Relaxed structures: Si

Films of Si with (001) faces were cut to different thicknesses. Hydrogen caps every broken bond. The in-plane lattice was held at the bulk's, and all atoms relaxed.

The (001) surface of Si (Fd-3m), 5.5 Å film, hydrogen-capped, relaxed in PBE (GPAW):
8
Lattice="3.8717 0 0 0 3.8717 0 0 0 18.7983" pbc="T T F"
H 1.151 1.936 6.442
H 2.721 1.936 6.442
Si 0 1.936 7.375
Si 0 0 8.716
Si 1.936 0 10.082
Si 1.936 1.936 11.423
H 0.785 1.936 12.356
H 3.087 1.936 12.356

The (001) surface of Si (Fd-3m), 9.6 Å film, hydrogen-capped, relaxed in PBE (GPAW):
11
Lattice="3.8717 0 0 0 3.8717 0 0 0 22.8991" pbc="T T F"
H 1.151 1.936 6.441
H 2.721 1.936 6.441
Si 0 1.936 7.374
Si 0 0 8.717
Si 1.936 0 10.084
Si 1.936 1.936 11.45
Si 0 1.936 12.815
Si 0 0 14.182
Si 1.936 0 15.525
H 1.936 1.151 16.458
H 1.936 2.721 16.458

The (001) surface of Si (Fd-3m), 13.7 Å film, hydrogen-capped, relaxed in PBE (GPAW):
14
Lattice="3.8717 0 0 0 3.8717 0 0 0 27" pbc="T T F"
H 1.151 1.936 6.439
H 2.721 1.936 6.439
Si 0 1.936 7.372
Si 0 0 8.715
Si 1.936 0 10.083
Si 1.936 1.936 11.449
Si 0 1.936 12.816
Si 0 0 14.184
Si 1.936 0 15.551
Si 1.936 1.936 16.917
Si 0 1.936 18.285
Si 0 0 19.628
H 1.151 0 20.561
H 2.721 0 20.561

The (001) surface of Si (Fd-3m), 17.8 Å film, hydrogen-capped, relaxed in PBE (GPAW):
17
Lattice="3.8717 0 0 0 3.8717 0 0 0 31.1008" pbc="T T F"
H 1.151 1.936 6.437
H 2.721 1.936 6.437
Si 0 1.936 7.37
Si 0 0 8.713
Si 1.936 0 10.081
Si 1.936 1.936 11.447
Si 0 1.936 12.814
Si 0 0 14.182
Si 1.936 0 15.55
Si 1.936 1.936 16.918
Si 0 1.936 18.286
Si 0 0 19.654
Si 1.936 0 21.02
Si 1.936 1.936 22.387
Si 0 1.936 23.731
H 0 0.785 24.664
H 0 3.087 24.664
